Crystal record: SnGeO3 (Cm)

This crystal was modelled from MgGeO3 (Cm; itself made from Ga2O3 by substitution) by replacing Mg by Sn.

We optimised the atoms and lattice with plane-wave PBE in VASP, keeping the symmetry. We then ran the hybrid HSE06@PBE (GPAW) on the result. For comparison we relaxed it with the machine-learned potential MACE-MPA-0.

Computing times, on virtual CPUs of a shared server
Method | k-points | One run
PBE (VASP) | 10×5×10 | not given
mBJ (VASP) | 10×5×10 | not given
HSE06@PBE (GPAW) | 6×3×6 | 26 min on 8 CPUs
MACE-MPA-0 | n/a | under 1 s on 1 CPU
One run is the wall time to compute the 10-atom cell from scratch, at fixed geometry with those k-points, plus any analysis of its bands, orbitals and charges, which differs between methods.

An atom moved by 1.1 Å as the cell relaxed, so its bonds may not be those that it was built with. The cell's proportions changed by 36% as it relaxed. A machine-learned potential finds that this structure, once disturbed, distorts and gains at least 9 meV per atom. The HSE06@PBE k-mesh misses a band edge, which was reached by a step of 0.10 eV along the PBE bands.

The crystal is monoclinic (Cm). Its primitive cell in extended XYZ format, in Å:
10
Lattice="2.9694 0 0 0 -0.69 -7.0835 -1.4847 7.0675 -1.0128" pbc="T T T"
O 0 6.298 -2.302
O 1.485 0.23 -5.271
O 0 2.674 -5.061
O 1.485 5.02 -4.611
O 1.485 4.361 -6.946
O 0 1.82 -0.507
Sn 1.485 1.191 -2.02
Sn 1.485 4.812 -2.255
Ge 0 4.387 -5.698
Ge 0 1.095 -5.811

Property | PBE | HSE06@PBE | MACE-MPA-0
Band gap (eV) | 0.10 | 0.35 | n/a
Formation energy (eV/atom) | −1.352 | n/a | −1.522
Volume per atom (Å³) | 15.07 | n/a | 14.70
Bulk modulus (GPa) | n/a | n/a | 43

At 0 K, MACE-MPA-0 finds no imaginary vibration in a supercell of 40 atoms.